Tetragonal ZnCdPbO3 from first principles

ZnCdPbO3 was modelled from MgCdSnO3 (P4mm; itself made from SnO by substitution) by replacing Mg by Zn, then replacing Sn by Pb.

How was it computed?
VASP relaxed the cell in r2SCAN+rVV10, with PBE PAW potentials (O, Zn, Cd, Pb_d), a 520 eV cutoff, Gaussian smearing of 0.1 eV. A copy was also relaxed with rev-vdW-DF2 (VASP).

Computing times, on virtual CPUs of a shared Intel Xeon server
Method | k-points | One run
r2SCAN+rVV10 (VASP) | 8×8×3 | 3.7 min on 8 CPUs
rev-vdW-DF2 (VASP) | 8×8×3 | 2.1 min on 6 CPUs
r2SCAN (VASP) | 8×8×3 | 7.6 min on 4 CPUs
HSE06 (VASP) | 4×4×2 | 9 min on 16 CPUs
One run is the wall time to compute the 12-atom cell from scratch, at fixed geometry with those k-points, plus any analysis of its bands, orbitals and charges, which differs between methods.

A machine-learned potential finds that this structure, once disturbed, distorts and gains at least 132 meV per atom. The density of states is a broadened average over interpolated bands, and can be 20% or more from the value at the Fermi level itself.

Where are the atoms?
The crystal is tetragonal (P4mm). Its primitive cell in extended XYZ format, in Å:
12
Lattice="4.0468 0 0 0 4.0468 0 0 0 11.5619" pbc="T T T"
O 2.023 0 0.084
O 0 2.023 0.084
O 2.023 0 4.216
O 0 2.023 4.216
O 2.023 0 7.289
O 0 2.023 7.289
Zn 0 0 0.391
Zn 2.023 2.023 6.766
Cd 0 0 5.055
Cd 2.023 2.023 10.887
Pb 2.023 2.023 3.041
Pb 0 0 8.49

What does the calculation predict?
Method | Formation energy (eV/atom) | Volume per atom (Å³) | Density of states within 0.4 eV of E_F (states/eV per atom)
r2SCAN+rVV10 | −1.108 | 15.78 | 0.05
rev-vdW-DF2 | −1.038 | 16.39 | 0.07

It has no band gap in r2SCAN+rVV10, and the states at the Fermi level are mainly O p.